Relaxed structures: GaSe

In GaSe, one Ga atom in 16 (site 1 of 2) was replaced by Si, Ge or In. All runs used one cell of 32 atoms, in which the atoms and the lattice relaxed.

Si substituting for Ga (site 1 of 2) in GaSe (P-6m2), 1 in 16, spin-polarized, relaxed in PBE+D3(BJ) (VASP):
{"group": "P3m1", "cell": {"a": 7.572, "c": 15.731}, "sites": [["Ga", "1a", 0, 0, 0.9267], ["Ga", "1b", "1/3", "2/3", 0.4223], ["Ga", "1b", "1/3", "2/3", 0.5775], ["Ga", "3d", 0.0076, 0.5038, 0.9221], ["Ga", "3d", 0.0135, 0.5068, 0.0767], ["Ga", "3d", 0.3344, 0.1672, 0.4219], ["Ga", "3d", 0.3347, 0.1674, 0.5773], ["Se", "1b", "1/3", "2/3", 0.1589], ["Se", "1b", "1/3", "2/3", 0.843], ["Se", "1c", "2/3", "1/3", 0.3457], ["Se", "1c", "2/3", "1/3", 0.6532], ["Se", "3d", 0.1663, 0.3326, 0.6516], ["Se", "3d", 0.1665, 0.333, 0.3479], ["Se", "3d", 0.3246, 0.1623, 0.1477], ["Se", "3d", 0.3309, 0.1654, 0.8519], ["Si", "1a", 0, 0, 0.0814]]}

Ge substituting for Ga (site 1 of 2) in GaSe (P-6m2), 1 in 16, spin-polarized, relaxed in PBE+D3(BJ) (VASP):
{"group": "P3m1", "cell": {"a": 7.587, "c": 15.837}, "sites": [["Ga", "1a", 0, 0, 0.9205], ["Ga", "1b", "1/3", "2/3", 0.4227], ["Ga", "1b", "1/3", "2/3", 0.5773], ["Ga", "3d", 0.0011, 0.5005, 0.0756], ["Ga", "3d", 0.3333, 0.1666, 0.5777], ["Ga", "3d", 0.3333, 0.1666, 0.4233], ["Ga", "3d", 0.5003, 0.0005, 0.9213], ["Ge", "1a", 0, 0, 0.0833], ["Se", "1b", "1/3", "2/3", 0.1504], ["Se", "1b", "1/3", "2/3", 0.8483], ["Se", "1c", "2/3", "1/3", 0.3495], ["Se", "1c", "2/3", "1/3", 0.6515], ["Se", "3d", 0.1664, 0.3328, 0.3491], ["Se", "3d", 0.1668, 0.3335, 0.6514], ["Se", "3d", 0.335, 0.1675, 0.8471], ["Se", "3d", 0.3461, 0.1731, 0.1531]]}

In substituting for Ga (site 1 of 2) in GaSe (P-6m2), 1 in 16, relaxed in PBE+D3(BJ) (VASP):
{"group": "P3m1", "cell": {"a": 7.583, "c": 15.92}, "sites": [["Ga", "1a", 0, 0, 0.9114], ["Ga", "1b", "1/3", "2/3", 0.4234], ["Ga", "1b", "1/3", "2/3", 0.5771], ["Ga", "3d", 0.3321, 0.166, 0.4238], ["Ga", "3d", 0.3322, 0.1661, 0.5771], ["Ga", "3d", 0.5014, 0.0028, 0.9236], ["Ga", "3d", 0.5026, 0.0053, 0.0781], ["In", "1a", 0, 0, 0.0731], ["Se", "1b", "1/3", "2/3", 0.1481], ["Se", "1b", "1/3", "2/3", 0.852], ["Se", "1c", "2/3", "1/3", 0.3515], ["Se", "1c", "2/3", "1/3", 0.6496], ["Se", "3d", 0.1668, 0.3335, 0.3497], ["Se", "3d", 0.1669, 0.3337, 0.651], ["Se", "3d", 0.3399, 0.1699, 0.8454], ["Se", "3d", 0.3455, 0.1727, 0.1559]]}
